Relaxed structures: La6P3As2Bi

One point defect at a time was put into La6P3As2Bi: P-on-As antisite; Bi interstitial; Xe interstitial. The perfect cell has 36 atoms. Its lattice was held, and the atoms relaxed.

A neutral P-on-As antisite in La6P3As2Bi (C2/m), 36-atom cell, relaxed in r2SCAN:
36
Lattice="2.0465 -4.3756 -8.5761 9.5774 6.5634 0.0056 9.5774 -6.5634 0.0056" pbc="T T T"
La 5.196 -4.377 -7.854
La 14.776 -6.563 -7.845
La 14.772 -2.186 -7.841
P 8.091 -4.38 -7.126
P 17.669 -2.183 -7.122
P 8.091 0 -7.127
La 11.058 -8.751 -6.277
La 11.057 -4.376 -6.28
La 11.054 0 -6.277
As 14.144 -4.376 -5.696
As 4.568 -2.189 -5.7
As 14.144 0.001 -5.693
La 7.576 -6.542 -5.002
La 17.163 -4.376 -5.018
La 7.576 -2.209 -5.003
P 10.595 -6.561 -4.281
P 10.595 -2.191 -4.281
P 10.607 2.188 -4.281
La 13.616 -2.191 -3.541
La 4.039 0.003 -3.547
La 13.65 2.188 -3.539
P 7.051 -4.376 -2.874
As 16.635 -2.185 -2.863
As 7.058 -0.003 -2.869
La 10.106 -4.376 -2.293
La 10.146 0.002 -2.287
La 10.145 4.374 -2.287
P 13.104 -4.376 -1.439
P 3.539 -2.19 -1.445
P 13.117 0.003 -1.439
La 6.439 -2.211 -0.74
La 16.015 0.023 -0.734
La 6.428 2.189 -0.717
Bi 9.58 -2.188 0.005
Bi 0.001 0 0
Bi 9.577 2.188 0.006

A neutral P-on-As antisite in La6P3As2Bi (C2/m), 36-atom cell, relaxed in PBEsol:
36
Lattice="2.018 -4.3091 -8.4432 9.4319 6.4637 0.0027 9.4319 -6.4637 0.0027" pbc="T T T"
Bi 2.019 -4.31 -8.442
La 14.565 -6.463 -7.729
La 5.13 -4.311 -7.736
La 14.561 -2.153 -7.726
P 7.984 -4.315 -7.023
P 17.415 -2.149 -7.017
P 7.984 0 -7.021
La 10.89 -8.617 -6.172
La 10.89 -4.31 -6.174
La 10.887 0 -6.172
As 13.929 -4.309 -5.615
As 4.497 -2.156 -5.618
As 13.927 0 -5.613
La 7.469 -6.441 -4.927
La 16.912 -4.309 -4.948
La 7.469 -2.177 -4.93
P 10.436 -6.461 -4.218
P 10.436 -2.158 -4.217
P 10.449 2.155 -4.217
La 13.402 -2.157 -3.487
La 3.971 0.003 -3.491
La 13.439 2.155 -3.485
P 6.948 -4.309 -2.828
As 16.386 -2.152 -2.819
As 6.954 -0.003 -2.823
La 9.95 -4.31 -2.271
La 9.994 0.002 -2.265
La 9.994 4.308 -2.265
P 12.889 -4.31 -1.418
P 3.472 -2.157 -1.42
P 12.904 0.003 -1.417
La 6.332 -2.18 -0.731
La 15.762 0.025 -0.726
La 6.318 2.155 -0.706
Bi 9.435 -2.154 0.003
Bi 9.431 2.155 0.003

A neutral Bi interstitial in La6P3As2Bi (C2/m), 36-atom cell, relaxed in r2SCAN:
37
Lattice="2.0465 -4.3756 -8.5761 9.5774 6.5634 0.0056 9.5774 -6.5634 0.0056" pbc="T T T"
Bi 11.7 -2.228 -8.503
La 14.779 -2.219 -7.872
La 14.785 -6.463 -7.807
La 5.156 -4.533 -7.759
P 17.641 -2.244 -7.083
P 8.052 -4.532 -7.04
P 8.102 -0.042 -6.913
La 11.006 -8.795 -6.289
La 11.039 -4.468 -6.262
La 10.971 -0.004 -6.299
As 4.533 -2.249 -5.786
As 14.106 -4.41 -5.695
As 14.112 0.017 -5.735
La 7.533 -6.629 -5.017
La 17.137 -4.474 -4.999
La 7.524 -2.233 -5.028
P 10.531 -6.637 -4.267
P 10.473 -2.221 -4.329
P 10.539 2.175 -4.277
La 13.401 -2.081 -3.823
La 4.043 -0.195 -3.698
La 13.529 2.166 -3.554
As 6.933 -4.446 -2.863
As 16.593 -2.287 -2.873
As 7.006 -0.098 -2.84
La 9.866 -4.388 -2.376
La 10.111 -0.032 -2.281
La 10.171 4.329 -2.242
Bi 13.002 -4.477 -1.497
P 14.785 -2.55 -1.478
P 3.505 -2.206 -1.454
P 12.965 0.174 -1.463
La 6.407 -2.276 -0.709
La 15.917 -0.023 -0.656
La 6.623 1.86 -0.518
Bi 9.565 -2.232 0.001
Bi 19.13 0.001 -0.024

A neutral Bi interstitial in La6P3As2Bi (C2/m), 36-atom cell, relaxed in PBEsol:
37
Lattice="2.018 -4.3091 -8.4432 9.4319 6.4637 0.0027 9.4319 -6.4637 0.0027" pbc="T T T"
Bi 11.539 -2.205 -8.377
La 14.577 -2.19 -7.752
La 14.563 -6.366 -7.678
La 5.101 -4.472 -7.653
P 17.389 -2.202 -6.966
P 7.944 -4.469 -6.932
P 7.995 -0.046 -6.83
La 10.843 -8.66 -6.18
La 10.868 -4.4 -6.162
La 10.818 -0.008 -6.205
As 4.464 -2.223 -5.716
As 13.904 0.013 -5.659
As 13.889 -4.339 -5.608
La 7.41 -2.208 -4.965
La 7.424 -6.535 -4.928
La 16.884 -4.406 -4.928
P 10.31 -2.186 -4.276
P 10.376 -6.536 -4.197
P 10.371 2.137 -4.217
La 13.194 -2.052 -3.762
La 3.973 -0.199 -3.645
La 13.317 2.128 -3.512
As 6.819 -4.37 -2.822
As 16.327 -2.262 -2.801
As 6.901 -0.097 -2.802
La 9.713 -4.317 -2.359
La 9.959 -0.04 -2.266
La 10.011 4.262 -2.22
Bi 12.789 -4.412 -1.483
P 12.774 0.155 -1.451
P 14.52 -2.458 -1.397
P 3.441 -2.178 -1.438
La 6.303 -2.237 -0.698
La 15.691 0.001 -0.637
La 6.517 1.844 -0.521
Bi 9.428 -6.45 -0.031
Bi 9.419 -2.202 -0.004

A neutral Xe interstitial in La6P3As2Bi (C2/m), 36-atom cell, relaxed in r2SCAN:
37
Lattice="2.0465 -4.3756 -8.5761 9.5774 6.5634 0.0056 9.5774 -6.5634 0.0056" pbc="T T T"
Bi 11.848 -2.172 -8.562
P 12.892 -8.759 -8.389
La 14.908 -2.194 -7.898
La 5.246 -4.469 -7.786
La 14.769 -6.451 -7.702
P 8.164 -4.349 -7.184
P 17.736 -2.188 -7.154
P 8.13 -0.025 -7.195
La 11.046 -8.76 -6.266
La 11.084 0.004 -6.268
La 11.137 -4.349 -6.239
As 14.208 0.064 -5.801
As 14.203 -4.354 -5.671
As 4.726 -2.302 -5.625
La 7.657 -6.569 -5.089
La 7.662 -2.187 -5.086
La 17.226 -4.374 -5.023
P 10.676 -6.544 -4.3
P 10.707 -2.168 -4.304
P 10.628 2.164 -4.317
La 13.743 -1.929 -3.808
La 4.157 -0.258 -3.779
La 13.624 2.174 -3.554
As 7.002 -4.4 -2.91
As 16.684 -2.197 -2.89
As 7.101 0.015 -2.885
La 9.876 -4.363 -2.483
La 10.232 0.013 -2.359
La 10.243 4.356 -2.383
Xe 13.391 -4.347 -1.741
P 3.564 -2.152 -1.489
P 13.141 -0.067 -1.461
La 6.417 -2.177 -0.768
La 15.985 -0.023 -0.758
La 6.832 2.179 -0.657
Bi 9.567 6.441 -0.069
Bi 9.531 -2.044 -0.035

A neutral Xe interstitial in La6P3As2Bi (C2/m), 36-atom cell, relaxed in PBEsol:
37
Lattice="2.018 -4.3091 -8.4432 9.4319 6.4637 0.0027 9.4319 -6.4637 0.0027" pbc="T T T"
Bi 11.659 -2.146 -8.431
P 12.766 -8.612 -8.151
La 14.682 -2.16 -7.78
La 5.201 -4.416 -7.713
La 14.575 -6.337 -7.615
P 8.062 -4.295 -7.086
P 8.033 -0.012 -7.088
P 17.472 -2.156 -7.05
La 10.918 0 -6.174
La 10.861 -8.631 -6.137
La 10.964 -4.28 -6.139
As 13.994 0.068 -5.731
As 13.986 -4.282 -5.59
As 4.64 -2.277 -5.58
La 7.544 -6.463 -5.011
La 16.968 -4.309 -4.955
La 7.552 -2.159 -5.02
P 10.507 -6.438 -4.224
P 10.542 -2.134 -4.229
P 10.46 2.118 -4.244
La 13.521 -1.905 -3.742
La 4.081 -0.242 -3.729
La 13.406 2.136 -3.519
As 6.909 -4.329 -2.873
As 16.429 -2.16 -2.847
As 6.992 0.005 -2.846
La 9.761 -4.293 -2.425
La 10.067 0.01 -2.322
La 10.079 4.291 -2.343
Xe 13.149 -4.284 -1.733
P 3.502 -2.136 -1.482
P 12.933 -0.051 -1.446
La 6.315 -2.157 -0.766
La 15.743 -0.007 -0.75
La 6.69 2.149 -0.661
Bi 9.427 6.362 -0.064
Bi 9.389 -2.036 -0.024
